Relaxed structures from a DFT study of Si on O's site in BeO (P63mc)

They can include metastable forms and reference structures, such as a clean host or a free molecule. Learned potentials proposed many of the starting structures, and made any amorphous part.

A periodic cell (112 Be, 111 O and 1 Si atoms, charge +6), relaxed in r2SCAN:
224
Lattice="-1.3454 11.6517 -4.3705 -9.4179 6.991 4.3705 9.4179 -2.3303 8.741" pbc="T T T"
O -1.348 8.547 -2.724
O -2.688 10.87 -2.725
O -0.002 10.87 -2.73
O -4.042 13.214 -2.722
Be -1.344 10.062 -2.196
Be -3.078 12.206 -2.142
O -4.043 10.09 -0.552
O -2.681 12.441 -0.594
O 0.001 3.114 -0.536
O -1.349 5.435 -0.536
O -2.696 7.764 -0.54
O 0.004 7.76 -0.539
O -1.341 10.083 -0.539
O 1.349 10.094 -0.549
O -5.383 12.432 -0.543
O -6.738 14.761 -0.547
Be -1.362 3.895 -0.039
Be -2.7 6.209 -0.016
Be -0.01 6.207 -0.016
Be -4.051 8.503 -0.008
Be -1.346 8.482 -0.002
Be 1.343 8.513 -0.002
Be -2.705 10.678 0.019
Be 0.016 10.706 0.041
Be -5.402 10.863 -0.004
Be -6.768 13.214 -0.009
Be -4.178 13.27 0.013
Be -8.088 15.533 -0.014
Be -9.42 17.85 -0.034
O -4.036 3.885 1.65
O -1.354 3.887 1.649
O 1.352 3.887 1.646
O -5.393 6.212 1.641
O -2.705 6.224 1.642
O 2.7 6.224 1.643
O -6.726 8.544 1.637
O -4.045 8.539 1.64
O -1.342 8.538 1.644
O 1.35 8.541 1.64
O 4.045 8.547 1.633
O -2.694 10.832 1.617
O -8.067 10.885 1.642
O -5.379 10.878 1.645
O 0 10.871 1.636
O 2.691 10.876 1.642
O -9.42 13.206 1.646
O -6.724 13.209 1.643
O -4.02 13.218 1.646
O -1.357 13.213 1.572
O -8.077 15.524 1.642
O -5.418 15.561 1.625
O -0.002 6.209 1.652
Be -2.783 12.277 2.11
Be -4.143 14.824 2.06
Be 1.732 0.554 2.227
Be -2.721 3.128 2.169
Be 2.714 3.119 2.177
Be -0.001 3.554 2.227
Be -4.05 5.447 2.169
Be 4.017 5.426 2.217
Be -1.384 5.516 2.168
Be 1.373 5.516 2.174
Be -5.383 7.757 2.173
Be -2.701 7.771 2.178
Be 0.004 7.772 2.186
Be 2.694 7.777 2.19
Be -6.738 10.096 2.168
Be -4.081 10.053 2.186
Be -1.33 10.052 2.201
Be 1.378 10.07 2.194
Be 4.033 10.107 2.188
Be -8.087 12.437 2.173
Be -5.442 12.402 2.188
Be 0.127 12.355 2.225
Be -9.428 14.744 2.175
Be -6.757 14.748 2.174
Be -8.031 17.024 2.169
Be -2.714 13.993 3.397
O 1.331 0.786 3.769
O 4.041 0.781 3.82
O -2.704 3.119 3.846
O -0.004 3.097 3.778
O 2.704 3.112 3.832
O 5.389 3.114 3.826
O -6.735 5.441 3.829
O -1.348 5.444 3.829
O 4.034 5.442 3.84
O -4.044 5.454 3.826
O 1.35 5.451 3.822
O -8.071 7.764 3.826
O -5.386 7.776 3.828
O -2.692 7.778 3.828
O 0.002 7.771 3.831
O 2.699 7.777 3.829
O 5.385 7.774 3.837
Be -9.412 8.553 3.816
O -6.733 10.094 3.829
O -4.034 10.113 3.824
O -1.349 10.109 3.826
O 1.35 10.093 3.825
O 4.042 10.103 3.831
O -8.078 12.426 3.832
O -5.411 12.413 3.832
O 0.03 12.409 3.817
O -2.683 12.51 3.767
O -3.981 14.73 3.806
O -6.716 14.757 3.826
Si 0.004 1.553 4.306
Be -4.105 3.927 4.333
Be -5.393 6.225 4.349
Be 6.731 8.533 4.344
Be -6.719 8.551 4.329
Be -8.064 10.881 4.333
Be 4.044 -0.773 4.375
Be 2.845 1.624 4.413
Be 5.417 1.574 4.369
Be 4.092 3.909 4.378
Be -1.469 3.98 4.384
Be 1.508 3.997 4.393
Be -2.716 6.247 4.362
Be 0.002 6.244 4.373
Be 5.39 6.212 4.368
Be 2.716 6.252 4.376
Be -4.036 8.538 4.357
Be -1.34 8.532 4.372
Be 1.351 8.544 4.372
Be 4.035 8.554 4.364
Be -5.398 10.847 4.373
Be -2.69 10.78 4.399
Be 0.023 10.831 4.386
Be 2.691 10.875 4.362
Be -6.766 13.206 4.368
Be -5.46 15.584 4.393
Be -4.219 13.133 4.5
Be -1.187 13.106 4.478
O 6.719 -0.768 6.014
O 2.693 1.554 6.006
O 5.384 1.557 6.01
O -1.348 3.872 6.019
O 1.381 3.911 5.991
O 4.041 3.88 6.014
O 6.728 3.886 6.016
O -5.391 6.227 6.018
O -2.693 6.219 6.016
O -0.002 6.215 6.021
O 2.694 6.225 6.019
O 5.378 6.201 6.012
O 1.346 8.547 6.018
O -6.725 8.551 6.01
O -4.023 8.558 6.006
O -1.341 8.551 6.014
O 4.042 8.553 6.022
O -5.387 10.875 6.017
O -2.692 10.89 5.997
O -0.002 10.877 6.012
O 2.677 10.88 6.011
O -4.048 13.201 6.038
O -1.337 13.202 6.022
O 1.343 13.204 6.013
O -2.697 15.548 6.033
Be 6.728 0.796 6.547
Be 8.067 3.12 6.546
Be 0.083 3.269 6.483
Be 6.727 5.424 6.548
Be -4.044 5.468 6.547
Be 5.33 7.698 6.54
Be -5.302 7.772 6.54
Be -2.676 7.789 6.548
Be 3.95 10.093 6.541
Be 2.683 12.43 6.544
Be 4.081 0.767 6.563
Be 2.739 3.114 6.571
Be 5.396 3.111 6.555
Be 4.036 5.43 6.552
Be -1.351 5.511 6.564
Be 1.362 5.503 6.564
Be 0.004 7.791 6.556
Be 2.681 7.777 6.554
Be -4.03 10.106 6.556
Be -1.337 10.1 6.56
Be 1.333 10.096 6.553
Be -2.687 12.415 6.581
Be 0.025 12.409 6.584
Be -4.056 14.761 6.585
Be -1.335 14.755 6.572
O -0.068 3.063 8.137
O 8.073 -1.546 8.211
O 4.044 0.777 8.197
O 6.73 0.779 8.204
O 2.675 3.102 8.195
O 5.376 3.105 8.201
O -4.033 5.437 8.197
O 1.329 5.433 8.21
O 4.026 5.43 8.197
O -1.346 5.478 8.216
O -2.691 7.78 8.194
O 0.004 7.774 8.212
O 2.691 7.771 8.202
O -1.346 10.105 8.195
O 1.342 10.102 8.198
O -2.69 12.432 8.2
O -0.003 12.429 8.206
O -1.347 14.762 8.201
Be 6.712 -0.757 8.71
Be 5.383 1.562 8.733
Be 4.049 3.885 8.738
Be 2.705 6.226 8.73
Be -2.715 6.264 8.742
Be 0.015 6.258 8.748
Be -1.345 8.564 8.73
Be 1.348 8.559 8.728
Be -2.678 10.878 8.742
Be -0.007 10.873 8.739
Be -1.345 13.193 8.74
Be 2.738 1.554 8.754
Be 1.421 3.924 8.759
Be -1.38 4.075 8.861
O 1.335 3.874 10.366
O -1.349 8.555 10.382
O -0.003 6.22 10.454
Be 2.702 3.094 10.923
Be -1.398 5.448 10.912
Be 1.391 5.417 10.873
Be -0.002 7.838 10.869

A periodic cell (112 Be and 112 O atoms), relaxed in r2SCAN with forces of up to 0.30 eV/Å left:
224
Lattice="-1.3454 11.6517 -4.3705 -9.4179 6.991 4.3705 9.4179 -2.3303 8.741" pbc="T T T"
O -1.348 8.533 -2.706
O -2.698 10.875 -2.679
O 0.001 10.866 -2.712
O -4.042 13.203 -2.686
Be -1.333 10.093 -2.183
Be -2.678 12.432 -2.087
O -4.084 10.041 -0.552
O -1.339 10.069 -0.551
O 0.002 3.107 -0.507
O -1.346 5.433 -0.517
O -2.696 7.759 -0.526
O 0.006 7.759 -0.525
O 1.366 10.067 -0.52
O -5.446 12.42 -0.545
O -6.742 14.759 -0.525
O -2.837 12.345 -0.441
Be -2.72 10.749 -0.09
Be -4.14 13.231 -0.085
Be -1.338 3.881 0.026
Be -2.698 6.211 0.005
Be 0.001 6.214 0.008
Be -4.059 8.513 0.005
Be -1.338 8.536 0.006
Be 1.351 8.544 0.009
Be -5.403 10.859 -0.004
Be 0.006 10.915 -0.009
Be -6.759 13.201 0.011
Be -8.076 15.544 0.027
Be 0 1.56 0.062
Be -2.623 12.405 1.189
O 2.696 6.222 1.648
O 4.047 8.545 1.648
O -2.685 10.843 1.57
O -5.378 10.884 1.646
O -4.034 13.234 1.593
O -5.407 15.552 1.642
O -0.01 1.56 1.724
O -4.048 3.892 1.652
O -1.344 3.889 1.681
O 1.343 3.888 1.679
O -5.393 6.217 1.657
O -2.701 6.223 1.651
O -0.003 6.224 1.653
O -6.736 8.545 1.657
O -4.046 8.547 1.654
O -1.345 8.547 1.658
O 1.348 8.548 1.66
O -8.074 10.871 1.664
O -0.009 10.89 1.667
O 2.69 10.875 1.659
O -9.418 13.195 1.675
O -6.724 13.204 1.664
O -8.074 15.533 1.67
O -1.423 13.248 1.783
Be -4.09 14.791 2.101
Be -2.704 3.116 2.164
Be 2.702 3.1 2.178
Be -4.047 5.45 2.185
Be 4.026 5.437 2.208
Be -1.353 5.458 2.178
Be 1.346 5.456 2.174
Be -5.389 7.774 2.194
Be -2.698 7.78 2.187
Be -0.002 7.779 2.19
Be 2.693 7.774 2.188
Be -6.726 10.099 2.194
Be -4.025 10.119 2.172
Be -1.349 10.118 2.174
Be 1.338 10.107 2.188
Be 4.037 10.106 2.193
Be -8.07 12.42 2.202
Be -5.357 12.429 2.185
Be -0.021 12.439 2.199
Be -9.42 14.754 2.199
Be -6.741 14.756 2.194
Be -8.077 17.096 2.209
Be 1.35 0.776 2.269
Be 0.004 3.095 2.281
Be -2.259 13.735 3.028
O 1.467 0.706 3.817
O 4.071 0.775 3.848
O -2.732 3.131 3.805
O 2.717 3.116 3.814
O 5.391 3.106 3.846
O -4.05 5.455 3.839
O -1.377 5.498 3.823
O 1.367 5.504 3.814
O -5.382 7.781 3.842
O -2.7 7.793 3.841
O -0.005 7.786 3.842
O 2.699 7.785 3.839
O -6.722 10.108 3.844
O -4.02 10.132 3.828
O -1.35 10.118 3.837
O 1.346 10.098 3.846
O 4.039 10.103 3.848
O -5.358 12.437 3.841
O -3.973 14.724 3.79
O -6.707 14.75 3.842
O -0.004 3.273 3.929
O -6.732 5.443 3.853
O 4.035 5.44 3.851
O -8.079 7.776 3.862
O 5.381 7.773 3.87
O -8.067 12.427 3.852
O 0.013 12.42 3.891
O -2.64 12.518 3.989
Be -1.421 3.962 4.284
Be 1.437 3.969 4.277
Be 4.034 -0.775 4.374
Be 2.659 1.528 4.359
Be 5.386 1.548 4.38
Be -4.073 3.908 4.355
Be 4.046 3.875 4.377
Be -8.072 6.225 4.404
Be -5.392 6.232 4.383
Be -2.711 6.25 4.374
Be -0.004 6.236 4.364
Be 2.702 6.241 4.378
Be 5.378 6.21 4.391
Be 1.346 8.55 4.375
Be -6.728 8.551 4.388
Be -4.038 8.569 4.373
Be -1.352 8.563 4.374
Be 4.034 8.554 4.384
Be 6.726 8.559 4.414
Be -8.072 10.872 4.395
Be -5.374 10.88 4.374
Be -2.677 10.909 4.364
Be 0.008 10.864 4.386
Be 2.689 10.878 4.375
Be 5.385 10.876 4.4
Be -6.719 13.201 4.374
Be -4.053 13.189 4.447
Be 1.358 13.202 4.386
Be -5.38 15.537 4.371
Be -1.234 13.142 4.618
Be 0.054 3.058 5.554
O 1.377 3.892 5.938
O 6.729 -0.775 6.036
O 2.67 1.55 6.036
O 5.38 1.551 6.035
O -1.369 3.868 5.964
O 4.034 3.874 6.028
O 6.726 3.875 6.04
O -5.384 6.223 6.033
O -2.69 6.213 6.029
O -0.007 6.203 6.018
O 2.684 6.21 6.028
O 5.375 6.202 6.03
O -1.345 8.546 6.028
O 1.34 8.539 6.029
O 4.023 8.541 6.028
O -6.719 8.553 6.019
O -4.03 8.552 6.024
O -5.372 10.885 6.022
O -2.686 10.882 6.038
O 0.001 10.87 6.045
O 2.679 10.877 6.026
O 1.344 13.204 6.044
O -4.046 13.217 6.072
O -2.702 15.546 6.077
O -1.316 13.188 6.168
Be 2.671 3.095 6.545
Be 1.33 5.411 6.545
Be 4.025 0.779 6.558
Be 6.726 0.778 6.572
Be 5.375 3.102 6.566
Be 8.07 3.098 6.575
Be -1.337 5.417 6.556
Be 4.026 5.425 6.56
Be 6.724 5.43 6.567
Be -4.044 5.457 6.561
Be -5.386 7.779 6.572
Be -2.69 7.771 6.564
Be -0.005 7.761 6.561
Be 2.679 7.757 6.564
Be 5.363 7.753 6.551
Be -4.032 10.1 6.563
Be -1.347 10.096 6.572
Be 1.34 10.089 6.568
Be 4.016 10.092 6.552
Be -2.7 12.417 6.61
Be 0.033 12.407 6.633
Be 2.687 12.43 6.562
Be -4.041 14.768 6.6
Be -1.343 14.774 6.617
O 8.074 -1.544 8.245
O 4.037 0.777 8.214
O 6.729 0.778 8.228
O 2.668 3.097 8.208
O 5.372 3.104 8.215
O -4.021 5.424 8.211
O -1.342 5.416 8.217
O 1.323 5.405 8.204
O 4.016 5.415 8.212
O 2.671 7.75 8.215
O -2.681 7.761 8.216
O -0.004 7.755 8.215
O -1.347 10.092 8.225
O 1.33 10.088 8.222
O -2.696 12.421 8.243
O 0.01 12.416 8.258
O -1.351 14.768 8.251
O -0.052 3.02 8.36
Be 5.378 1.555 8.745
Be 1.321 3.854 8.741
Be 4.017 3.872 8.746
Be 2.673 6.192 8.745
Be -1.338 3.911 8.821
Be -2.686 6.213 8.751
Be -0.002 6.205 8.752
Be -1.345 8.536 8.756
Be 1.336 8.533 8.754
Be -2.692 10.865 8.764
Be -0.006 10.86 8.771
Be -1.347 13.204 8.767
O 1.338 3.883 10.417
O -0.003 6.212 10.408
O -1.343 8.539 10.41
Be 2.686 3.111 10.945
Be 0.001 7.763 10.95
Be 1.341 5.439 10.95
Be -1.346 5.452 10.967

A periodic cell (112 Be, 111 O and 1 Si atoms, charge +5, atomic moments summing to 0.4 μB), relaxed in r2SCAN:
224
Lattice="-1.3454 11.6517 -4.3705 -9.4179 6.991 4.3705 9.4179 -2.3303 8.741" pbc="T T T"
O -1.351 8.549 -2.714
O -2.688 10.868 -2.727
O -0.008 10.876 -2.721
O -4.039 13.211 -2.714
Be -1.348 10.069 -2.193
Be -2.884 12.305 -2.242
O -5.437 12.401 -0.557
O -2.733 12.404 -0.583
O 0 3.111 -0.523
O -1.346 5.44 -0.527
O -2.696 7.768 -0.53
O -0.001 7.767 -0.531
O -4.048 10.087 -0.536
O -1.344 10.097 -0.525
O 1.35 10.09 -0.531
O -6.719 14.757 -0.523
Be -4.228 13.173 -0.099
Be -1.361 3.901 -0.04
Be -2.7 6.215 -0.007
Be 0.002 6.215 -0.01
Be -4.054 8.507 0.001
Be -1.348 8.494 0.007
Be 1.345 8.519 0.01
Be -2.715 10.702 0.036
Be 0.025 10.723 0.048
Be -5.416 10.835 0.001
Be -6.791 13.208 0.001
Be -8.092 15.534 -0.003
Be -5.448 15.575 0.023
Be -9.42 17.845 -0.026
Be -2.875 14.092 1.223
O -1.513 13.304 1.411
O 1.357 3.89 1.642
O -2.699 10.841 1.644
O -5.382 10.881 1.65
O -4.03 13.229 1.64
O -4.023 3.876 1.674
O -1.346 3.888 1.656
O -5.383 6.207 1.66
O -2.699 6.223 1.651
O 0.007 6.218 1.651
O 2.699 6.222 1.654
O -6.725 8.543 1.653
O -4.045 8.539 1.651
O -1.345 8.542 1.654
O 1.346 8.544 1.655
O 4.028 8.554 1.676
O -8.072 10.88 1.652
O -0.005 10.878 1.653
O 2.686 10.881 1.662
O -9.423 13.207 1.656
O -6.732 13.211 1.653
O -8.088 15.536 1.654
O -5.435 15.569 1.669
Be 1.558 0.659 2.149
Be -2.699 3.116 2.129
Be 0.015 3.337 2.126
Be -1.358 5.515 2.147
Be 2.717 3.126 2.18
Be -4.041 5.444 2.185
Be 4.042 5.442 2.198
Be 1.368 5.49 2.179
Be -5.382 7.755 2.185
Be -2.701 7.773 2.19
Be 0.005 7.775 2.193
Be 2.692 7.771 2.204
Be -6.741 10.09 2.18
Be -4.078 10.05 2.207
Be -1.337 10.055 2.223
Be 1.381 10.061 2.209
Be 4.033 10.102 2.203
Be -8.096 12.432 2.185
Be -5.488 12.381 2.224
Be -9.435 14.751 2.184
Be -6.79 14.756 2.205
Be -8.053 17.057 2.185
Be -2.782 12.237 2.293
Be 0.225 12.301 2.282
Be -4.275 14.895 2.389
O 1.412 0.741 3.818
O 4.05 0.782 3.84
O 2.693 3.11 3.845
O 5.384 3.109 3.841
O 0.004 3.159 3.788
O -6.725 5.438 3.845
O -4.029 5.435 3.849
O 4.035 5.442 3.843
O -1.347 5.503 3.815
O 1.349 5.457 3.836
O -8.071 7.768 3.844
O -5.384 7.771 3.839
O -2.698 7.785 3.84
O 0.002 7.783 3.841
O 2.689 7.778 3.845
O 5.382 7.77 3.841
O -6.725 10.101 3.833
O -4.039 10.105 3.837
O -1.35 10.104 3.842
O 1.342 10.107 3.837
O 4.037 10.106 3.848
O -8.069 12.43 3.837
O -5.378 12.433 3.831
O -2.69 12.429 3.825
O -0.003 12.433 3.818
O -6.729 14.759 3.845
O -2.629 3.075 3.911
Be -9.416 8.546 3.916
O -4.058 14.772 3.889
Si 0.038 1.534 4.087
Be -1.408 4.069 4.273
Be 6.728 8.518 4.343
Be -6.711 8.558 4.343
Be -8.052 10.888 4.34
Be 4.045 -0.774 4.389
Be 2.841 1.612 4.42
Be 5.416 1.566 4.379
Be 4.084 3.91 4.382
Be 1.486 3.994 4.409
Be -5.392 6.226 4.368
Be 2.716 6.248 4.379
Be 5.388 6.212 4.371
Be -2.722 6.268 4.376
Be 0.02 6.268 4.379
Be -1.346 8.549 4.385
Be 4.035 8.545 4.365
Be -4.04 8.552 4.375
Be 1.347 8.556 4.383
Be -2.692 10.847 4.411
Be -5.379 10.872 4.382
Be -0.003 10.856 4.4
Be 2.684 10.881 4.375
Be -6.733 13.21 4.383
Be -4.053 13.195 4.417
Be -1.337 13.198 4.393
Be -5.426 15.563 4.437
O 6.722 -0.776 6.029
O 2.689 1.559 6.024
O 5.387 1.555 6.026
O -1.361 3.871 6.014
O 1.371 3.911 6.018
O 4.039 3.882 6.025
O 6.726 3.885 6.029
O -5.396 6.232 6.031
O -2.699 6.22 6.028
O -0.006 6.212 6.028
O 2.692 6.224 6.026
O 5.377 6.208 6.024
O -1.345 8.547 6.028
O 1.342 8.548 6.029
O 4.036 8.545 6.022
O -6.728 8.558 6.018
O -4.034 8.553 6.025
O -5.383 10.878 6.026
O -2.691 10.877 6.027
O -0.007 10.878 6.024
O 2.677 10.88 6.021
O -4.035 13.204 6.028
O -1.346 13.207 6.012
O 1.345 13.203 6.029
O -2.692 15.533 6.028
Be 5.346 7.725 6.545
Be 3.962 10.075 6.519
Be 4.091 0.771 6.58
Be 6.731 0.785 6.552
Be 2.736 3.123 6.594
Be 5.394 3.111 6.564
Be 8.066 3.117 6.553
Be 4.038 5.436 6.562
Be 6.723 5.43 6.554
Be -4.065 5.492 6.58
Be 1.366 5.5 6.583
Be -1.357 5.559 6.603
Be -5.338 7.778 6.556
Be -2.687 7.797 6.567
Be 0 7.794 6.569
Be 2.681 7.772 6.559
Be -4.029 10.108 6.567
Be -1.347 10.102 6.572
Be 1.325 10.1 6.561
Be -2.687 12.425 6.572
Be -0.003 12.424 6.567
Be 2.681 12.428 6.559
Be -1.343 14.747 6.563
Be -4.045 14.752 6.571
Be 0.12 3.284 6.665
O 8.071 -1.553 8.22
O 4.037 0.783 8.213
O 6.73 0.779 8.215
O 0 3.108 8.198
O 2.688 3.106 8.215
O 5.38 3.105 8.215
O -4.041 5.443 8.219
O -1.346 5.434 8.214
O 1.337 5.435 8.22
O 4.028 5.429 8.21
O -2.688 7.768 8.211
O -0.005 7.762 8.22
O 2.681 7.758 8.21
O -1.351 10.099 8.213
O 1.328 10.098 8.21
O -2.69 12.431 8.212
O -0.003 12.43 8.21
O -1.344 14.759 8.21
Be 6.71 -0.764 8.707
Be 5.38 1.564 8.742
Be 2.694 6.211 8.743
Be 1.337 8.546 8.736
Be -1.348 8.555 8.741
Be -2.685 10.879 8.748
Be -0.017 10.876 8.744
Be -1.349 13.194 8.741
Be 2.709 1.565 8.771
Be -1.348 3.9 8.782
Be 1.374 3.893 8.774
Be 4.043 3.883 8.752
Be -2.702 6.23 8.756
Be 0.004 6.226 8.755
O 1.346 3.878 10.397
O -0.003 6.214 10.441
O -1.348 8.549 10.396
Be 2.697 3.098 10.935
Be -1.382 5.421 10.891
Be 1.38 5.417 10.886
Be -0.003 7.813 10.878

A periodic cell (52 Be, 51 O and 1 Si atoms, charge +4), relaxed in r2SCAN:
104
Lattice="6.7271 6.991 0 -2.6908 9.3213 0 4.0363 2.3303 8.741" pbc="T T T"
O -0.001 6.174 1.643
O 2.729 6.214 1.629
O 1.344 8.526 1.642
O 4.051 8.547 1.64
O -1.35 8.551 1.64
Si 6.73 9.728 1.574
O -0.009 10.871 1.641
O 2.699 10.864 1.648
O 4.008 13.218 1.619
O 1.326 3.856 1.659
O 4.03 3.871 1.657
O 5.391 6.228 1.651
O 5.411 10.852 1.658
Be 1.424 5.522 2.05
Be 5.301 12.522 2.057
Be 2.755 3.065 2.208
Be 4.055 5.411 2.173
Be 5.257 7.694 2.231
Be 0.008 7.774 2.176
Be 2.679 7.772 2.168
Be -1.214 10.015 2.232
Be 1.364 10.073 2.174
Be 3.974 10.066 2.212
Be 2.684 12.412 2.17
Be 4.034 14.775 2.173
Be 6.719 11.556 3.274
O 1.274 5.364 3.775
O 2.678 7.731 3.815
O -0.005 7.769 3.824
O 5.385 7.76 3.821
O 8.064 7.767 3.816
O 1.344 10.077 3.817
O 4.014 10.057 3.836
O 2.709 12.406 3.834
O 5.451 12.357 3.776
O 4.048 14.734 3.819
O 2.727 3.075 3.851
O 4.031 5.407 3.865
O 6.728 10.143 3.873
Be 4.07 3.837 4.339
Be 2.691 6.218 4.333
Be 5.417 6.203 4.342
Be 1.348 8.544 4.368
Be 4.012 8.507 4.382
Be 6.728 8.511 4.373
Be 0.02 10.825 4.378
Be 2.668 10.841 4.369
Be 4.014 13.207 4.358
Be 5.375 15.53 4.375
Be 1.463 3.774 4.479
Be 5.25 10.766 4.496
Be 6.718 13.325 4.456
O 2.676 6.19 5.991
O 5.39 6.198 6.01
O 1.344 8.526 6.009
O 4.032 8.516 6.014
O 6.725 8.531 6.003
O 9.414 8.513 6.003
O 2.692 10.843 6.003
O 8.076 10.853 6.035
O 4.069 13.182 5.979
O 6.732 13.193 6.021
O 5.383 15.519 6.005
O 4.046 3.871 6.127
O 5.362 10.851 6.051
Be 4.038 5.451 6.199
Be 8.071 7.738 6.548
Be 2.68 7.771 6.529
Be 5.385 7.769 6.532
Be 9.356 10.016 6.535
Be 1.344 10.075 6.546
Be 2.787 12.358 6.501
Be 4.066 14.732 6.53
Be 4.015 10.06 6.578
Be 6.711 10.069 6.57
Be 5.392 12.411 6.574
Be 8.058 12.408 6.557
Be 6.727 14.762 6.565
Be 4.05 3.799 8.084
O 6.735 5.415 8.185
O 2.689 7.749 8.192
O 5.389 7.75 8.196
O 8.079 7.747 8.197
O 4.032 10.07 8.212
O 6.732 10.083 8.201
O 9.406 10.065 8.177
O 2.728 12.394 8.159
O 5.386 12.413 8.206
O 8.073 12.411 8.193
O 6.724 14.744 8.201
O 8.073 17.083 8.194
O 4.039 5.358 8.498
Be 5.476 6.241 8.63
Be 9.331 13.239 8.643
Be 4.038 8.534 8.688
Be 6.763 8.544 8.698
Be 9.423 8.518 8.726
Be 2.689 10.85 8.723
Be 5.381 10.857 8.728
Be 8.064 10.857 8.719
Be 4.055 13.184 8.718
Be 6.713 13.197 8.732
Be 5.396 15.524 8.726
Be 8.044 15.544 8.694

A periodic cell (52 Be, 51 O and 1 Si atoms, charge +4), relaxed in r2SCAN:
104
Lattice="6.7271 6.991 0 -2.6908 9.3213 0 4.0363 2.3303 8.741" pbc="T T T"
O -0.019 6.183 1.626
O -1.371 8.597 1.644
O -0.051 10.875 1.643
O 2.718 10.903 1.626
O 4.026 13.218 1.649
O 1.34 3.889 1.655
O 4.026 3.893 1.65
O 2.673 6.233 1.654
O 5.371 6.228 1.653
O 1.285 8.581 1.679
O 4.025 8.552 1.654
O 5.383 10.862 1.652
Si 1.053 0.951 1.955
Be 0.002 7.655 2.024
Be 1.452 10.153 2.022
Be 2.699 3.199 2.199
Be 4.003 5.436 2.183
Be 1.352 5.461 2.184
Be 5.192 7.682 2.245
Be 2.675 7.765 2.189
Be 4.049 10.102 2.19
Be 6.718 10.308 2.248
Be 5.346 12.431 2.179
Be 2.684 12.45 2.18
Be 3.956 14.713 2.198
Be 0.049 9.297 3.317
O 8.126 7.742 3.725
O 2.681 3.153 3.837
O 4.026 5.448 3.832
O 1.324 5.462 3.829
O -0.023 7.844 3.802
O 2.704 7.767 3.836
O 5.389 7.778 3.824
O 1.272 10.081 3.805
O 4.017 10.102 3.836
O 6.722 10.103 3.829
O 2.666 12.42 3.838
O 5.368 12.442 3.83
O 3.997 14.746 3.831
Be 1.332 3.928 4.396
Be 4.042 3.923 4.38
Be 2.689 6.204 4.38
Be 5.347 6.21 4.393
Be 4.032 8.561 4.395
Be 6.622 8.615 4.425
Be 2.728 10.902 4.381
Be 5.35 10.896 4.387
Be 4.01 13.183 4.377
Be 6.712 13.152 4.388
Be 1.485 8.457 4.507
Be 0.036 11.06 4.478
Be 5.242 15.409 4.483
O 4.021 3.894 6.043
O 2.679 6.226 6.015
O 5.371 6.227 6.015
O 1.344 8.547 6.045
O 4.031 8.55 6.021
O 6.722 8.556 6.005
O 9.398 8.563 6.024
O 2.669 10.874 6.008
O 5.368 10.884 6.017
O 8.053 10.891 6.018
O 4.022 13.21 6.023
O 6.713 13.227 6.003
O 5.358 15.545 6.026
Be 4.022 5.479 6.526
Be 4.035 10.094 6.541
Be 2.688 12.427 6.488
Be 5.379 12.436 6.538
Be 2.646 3.13 6.551
Be 2.701 7.759 6.585
Be 5.372 7.774 6.563
Be 8.046 7.781 6.576
Be 1.331 10.102 6.567
Be 6.713 10.118 6.564
Be 8.065 12.445 6.555
Be 4.002 14.767 6.567
Be 6.714 14.76 6.577
O 6.715 5.448 8.204
O 4.03 5.45 8.203
O 2.679 7.765 8.211
O 5.376 7.77 8.202
O 8.06 7.782 8.206
O 4.021 10.102 8.208
O 6.71 10.112 8.213
O 9.401 10.109 8.21
O 2.68 12.434 8.217
O 5.375 12.441 8.207
O 8.067 12.436 8.2
O 6.715 14.773 8.201
O 8.056 17.099 8.201
Be 4.003 3.909 8.396
Be 2.672 10.846 8.624
Be 4.055 13.237 8.62
Be 5.377 6.231 8.723
Be 4.027 8.518 8.697
Be 9.396 8.547 8.727
Be 6.713 8.555 8.733
Be 5.37 10.882 8.678
Be 8.049 10.895 8.729
Be 6.747 13.23 8.696
Be 9.401 13.209 8.729
Be 8.061 15.535 8.728
Be 5.377 15.552 8.73
